Relaxed structures: GeSiO4

In GeSiO4, every Ge atom was replaced by Ti, Zr, Sn or Hf. Each began in the structure of GeSiO4, and the atoms and the lattice relaxed within its symmetry.

GeSiO4 (R-3m), unstable to distortion according to a learned potential, relaxed in PBE (VASP):
{"group": "R-3m", "cell": {"a": 5.438, "c": 26.972}, "sites": [["Ge", "6c", 0, 0, 0.3089], ["O", "6c", 0, 0, 0.2449], ["O", "9d", 0, 0.5, 0.5], ["O", "9e", 0, 0.5, 0], ["Si", "6c", 0, 0, 0.1849]]}

ZrSiO4 (R-3m), unstable to distortion according to a learned potential, relaxed in PBE (VASP):
{"group": "R-3m", "cell": {"a": 5.547, "c": 30.927}, "sites": [["O", "6c", 0, 0, 0.2349], ["O", "9d", 0, 0.5, 0.5], ["O", "9e", 0, 0.5, 0], ["Si", "6c", 0, 0, 0.1823], ["Zr", "6c", 0, 0, 0.2997]]}

SnSiO4 (R-3m), unstable to distortion according to a learned potential, relaxed in PBE (VASP):
{"group": "R-3m", "cell": {"a": 5.581, "c": 29.819}, "sites": [["O", "6c", 0, 0, 0.2365], ["O", "9d", 0, 0.5, 0.5], ["O", "9e", 0, 0.5, 0], ["Si", "6c", 0, 0, 0.1822], ["Sn", "6c", 0, 0, 0.3009]]}

HfSiO4 (R-3m), unstable to distortion according to a learned potential, relaxed in PBE (VASP):
{"group": "R-3m", "cell": {"a": 5.551, "c": 30.572}, "sites": [["Hf", "6c", 0, 0, 0.3005], ["O", "6c", 0, 0, 0.2356], ["O", "9d", 0, 0.5, 0.5], ["O", "9e", 0, 0.5, 0], ["Si", "6c", 0, 0, 0.1825]]}

HfSiO4 (R-3m), held on the lattice of GeSiO4, relaxed in PBE (VASP):
{"group": "R-3m", "cell": {"a": 5.438, "c": 26.972}, "sites": [["Hf", "6c", 0, 0, 0.3006], ["O", "6c", 0, 0, 0.2335], ["O", "9d", 0, 0.5, 0.5], ["O", "9e", 0, 0.5, 0], ["Si", "6c", 0, 0, 0.1769]]}
